Relaxed structures: Te8S

Films of Te8S with (100) faces were cut to different thicknesses. Each has the bulk's composition, and bare surfaces. The in-plane lattice was held at the bulk's, and all atoms relaxed.

The (100) surface of Te8S (C2), 3.7 Å film, relaxed in PBEsol (VASP):
9
Lattice="17.3989 0 0 0 4.3122 0 0 0 15.1489" pbc="T T F"
Te 16.413 2.689 6.626
Te 10.471 2.787 6.623
Te 4.96 2.713 6.652
Te 2.986 0.823 7.586
Te 14.447 0.823 7.563
S 8.717 1.381 7.574
Te 1.02 2.689 8.523
Te 12.474 2.713 8.496
Te 6.962 2.787 8.526

The (100) surface of Te8S (C2), 7.4 Å film, relaxed in PBEsol (VASP):
18
Lattice="17.3989 0 0 0 4.3122 0 0 0 18.8293" pbc="T T F"
Te 5.026 2.687 6.611
Te 10.468 2.7 6.633
Te 16.448 2.67 6.589
Te 3.018 0.874 7.533
Te 14.46 0.867 7.554
S 8.741 1.307 7.625
Te 1.038 2.728 8.579
Te 12.485 2.737 8.598
Te 6.964 2.835 8.595
Te 4.965 0.58 10.231
Te 10.486 0.679 10.235
Te 16.412 0.572 10.25
S 8.709 3.463 11.204
Te 2.99 3.023 11.275
Te 14.432 3.03 11.296
Te 1.003 0.514 12.24
Te 6.982 0.544 12.196
Te 12.425 0.531 12.218

The (100) surface of Te8S (C2), 11.0 Å film, relaxed in PBEsol (VASP):
27
Lattice="17.3989 0 0 0 4.3122 0 0 0 22.5097" pbc="T T F"
Te 16.431 2.629 6.556
Te 5.046 2.68 6.623
Te 10.466 2.668 6.605
Te 3.037 0.877 7.534
Te 14.453 0.858 7.528
S 8.741 1.277 7.57
Te 1.033 2.725 8.562
Te 12.47 2.708 8.599
Te 6.994 2.811 8.607
Te 5.027 0.596 10.224
Te 16.447 0.587 10.222
Te 10.474 0.661 10.23
Te 3.017 3.064 11.239
Te 14.451 3.064 11.27
S 8.734 3.46 11.255
Te 1.02 0.587 12.287
Te 12.441 0.596 12.286
Te 6.993 0.661 12.279
Te 4.998 2.708 13.91
Te 16.434 2.725 13.948
Te 10.473 2.811 13.903
S 8.726 1.277 14.939
Te 3.014 0.858 14.982
Te 14.431 0.877 14.976
Te 7.001 2.668 15.905
Te 12.422 2.68 15.886
Te 1.037 2.629 15.954

The (100) surface of Te8S (C2), 14.7 Å film, relaxed in PBEsol (VASP):
36
Lattice="17.3989 0 0 0 4.3122 0 0 0 26.1901" pbc="T T F"
Te 16.444 2.618 6.553
Te 5.045 2.651 6.611
Te 10.465 2.657 6.589
Te 3.039 0.858 7.537
Te 14.455 0.861 7.505
S 8.744 1.263 7.551
Te 1.036 2.703 8.573
Te 12.469 2.706 8.587
Te 6.996 2.798 8.592
Te 5.034 0.595 10.216
Te 10.469 0.644 10.21
Te 16.424 0.57 10.198
Te 3.024 3.074 11.24
S 8.737 3.44 11.205
Te 14.435 3.069 11.254
Te 1.012 0.598 12.277
Te 12.42 0.586 12.298
Te 7.013 0.651 12.271
Te 5.065 2.742 13.892
Te 10.472 2.807 13.919
Te 16.472 2.755 13.914
Te 3.05 0.913 14.937
Te 14.461 0.918 14.95
S 8.747 1.284 14.985
Te 1.06 2.726 15.992
Te 7.016 2.8 15.98
Te 12.451 2.751 15.974
Te 16.449 0.547 17.617
Te 5.015 0.55 17.603
Te 10.488 0.642 17.598
S 8.741 3.419 18.639
Te 3.03 3.017 18.685
Te 14.445 3.014 18.653
Te 1.04 0.462 19.637
Te 7.02 0.501 19.601
Te 12.439 0.495 19.579
